Ir10NiAg (I4/mmm)

Ir10NiAg was modelled from Ir5Pt (P4/mmm) by replacing Pt by Ni, then replacing 50% of the Ni by Ag in an ordered pattern.

How was it computed?
Our DFT code relaxed the cell in r2SCAN, with our DFT code's soft PAW datasets, plane waves to 500 eV, Gaussian smearing of 0.1 eV. A copy was also relaxed with the hybrid HSE06 (our DFT code) and PBEsol (our DFT code).

Computing times, on virtual CPUs of a shared AMD EPYC server
Method | k-points | One run
r2SCAN (our DFT code) | 9×9×9 | 3.2 min on 1 CPU
PBEsol (our DFT code) | 9×9×9 | 2 min on 1 CPU
TM (VASP) | 9×9×9 | not given
r2SCAN+rVV10 (our DFT code) | 9×9×9 | 63 s on 2 CPUs
HSE06 (our DFT code) | 9×9×9 | 2 min on 16 CPUs
HSEsol (our DFT code) | 9×9×9 | 1.8 min on 16 CPUs
PBEsol+DMFT (w2dynamics) | 10×10×10 | not given
One run is the wall time to compute the 12-atom cell from scratch, at fixed geometry with those k-points, plus any analysis of its bands, orbitals and charges, which differs between methods. DMFT's k-points and times are for primitive cells, which can have fewer atoms, and one run covers its bands and all the iterations of its loop.

The properties listed below are for a state with no moment on Ni. HSE06 tends to make a metal's bands too wide and its moments too large, so a GGA is often nearer to measurement. The density of states is a broadened average over interpolated bands, and can be 20% or more from the value at the Fermi level itself.

Where are the atoms?
The crystal is tetragonal (I4/mmm). Its primitive cell in POSCAR format:
Ir10NiAg
1.0
0 3.845 0
0 0 -3.845
-11.4937 1.9225 1.9225
Ir Ag Ni
10 1 1
Direct
0 0 0
0.5 0.5 0
0.835 0.165 0.3301
0.335 0.665 0.3301
0.665 0.335 0.6699
0.165 0.835 0.6699
0.9155 0.5845 0.1689
0.4157 0.0843 0.1686
0.5845 0.9155 0.8311
0.0843 0.4157 0.8314
0.75 0.75 0.5
0.25 0.25 0.5

What is known of its stability?
At 0 K, r2SCAN finds no imaginary vibration at the zone centre. In r2SCAN it is unstable against its elements.

What does the calculation predict?
Property | r2SCAN | HSE06 | PBEsol
Formation energy (eV/atom) | 0.128 | 0.147 | 0.119
Volume per atom (Å³) | 14.16 | 13.98 | 13.98
Bulk modulus (GPa) | n/a | n/a | 329
Density of states within 0.4 eV of E_F (states/eV per atom) | 0.97 | 0.70 | 1.03
Shear modulus (GPa) | n/a | n/a | 184
Debye temperature from elasticity (K) | n/a | n/a | 410

It has no band gap in r2SCAN, and the states at the Fermi level are mainly Ir d. It has none in HSE06 or HSEsol either. Dynamical mean-field theory (PBEsol+DMFT in w2dynamics; U = 8.5 eV and J = 0.93 eV on Ni d) describes the paramagnet at 600 K. Such results depend on U and J. The paramagnet is a Fermi liquid. It has a mass enhancement of 1.1 and no large unscreened d moment.